Computed properties of SrGeSn2O6 (Imm2)

SrGeSn2O6 was modelled from SrPbSn2O6 (Imm2; itself made from SrSnO3 by substitution) by replacing Pb by Ge.

We optimised the atoms and lattice with plane-wave PBEsol in our DFT code, keeping the symmetry. We then ran the hybrid HSE06 (our DFT code) and r2SCAN (GPAW) on the result. For comparison we relaxed it with the machine-learned potential MACE-MPA-0.

Computing times, on virtual CPUs of a shared AMD EPYC server
Method | k-points | One run
PBEsol (our DFT code) | 6×6×6 | 45 s on 1 CPU
r2SCAN (GPAW) | 6×6×6 | not given
MGGAC (VASP) | 6×6×6 | not given
HSE06 (our DFT code) | 3×3×3 | 42 s on 1 CPU
HISS (our DFT code) | 3×3×3 | 46 s on 1 CPU
HSE06+BSE (VASP) | 6×6×6 | not given
MACE-MPA-0 | n/a | under 1 s on 1 CPU
One run is the wall time to compute the 10-atom cell from scratch, at fixed geometry with those k-points, plus any analysis of its bands, orbitals and charges, which differs between methods. The time of a method with +BSE in its name includes its semilocal bands and screening, but not the run whose gap it borrows.

The crystal is orthorhombic, Imm2 (No. 44), with a = 5.629 Å, b = 7.840 Å, c = 5.895 Å. Its sites are O 8e (0.236, 0.189, 0.237), 2a (0, 0, 0.565), 2b (0, 1/2, 0.402); Sr 2b (1/2, 0, 0.497); Sn 4d (0, 0.255, 0.504); Ge 2a (0, 0, 0.083). Sn has 6 O at 2.01 to 2.12 Å; Ge has 4 O at 2.18 Å.

Property | Method and value
Band gap (eV) | PBEsol gives 1.34, HSE06 gives 2.43, r2SCAN gives 1.86
Formation energy (eV/atom) | PBEsol gives −1.818, MACE-MPA-0 gives −1.906
Volume per atom (Å³) | PBEsol gives 13.01, MACE-MPA-0 gives 13.96
Mean static permittivity | PBEsol gives 43.3
Bulk modulus (GPa) | PBEsol gives 124, MACE-MPA-0 gives 113
Harmonic-mean electron mass (m_e) | PBEsol gives 0.833
Harmonic-mean hole mass (m_e) | PBEsol gives 1.76
Long-wavelength refractive index | PBEsol gives 2.28
Shear modulus (GPa) | PBEsol gives 64, MACE-MPA-0 gives 48

In PBEsol the gap is indirect; the valence edge is mainly O p and Ge s; the conduction edge is mainly Sn s and O p. The hybrid HISS in our DFT code disagrees on the band gap, giving 3.07 eV. Excitons were added by the Bethe-Salpeter equation (HSE06+BSE, in VASP), on r2SCAN bands moved rigidly to the gap of HSE06. In tests, such excitons' binding energies lay 10 to 90% above those of published calculations. The ions are held still. In a polar crystal their screening weakens the real binding, at times severalfold if it is well under 1 eV. The equation's k-mesh and limited bands can put its refractive index 5% off, or 10% near the absorption edge. HSE06's gap is often 1 to 3 eV too narrow in a wide-gap crystal, and about 1 eV in a thin film, which puts the excitons too low by as much, and an index up to 15% too high. In HSE06+BSE, the lowest direct exciton's binding energy is 0.45 eV and the mean refractive index at 589 nm is 2.35. The binding energy counts from the smallest direct gap, and that exciton is dark or weak.

At 0 K, PBEsol finds no imaginary vibration at the zone centre, though MACE-MPA-0 finds a vibration that is very soft or unstable.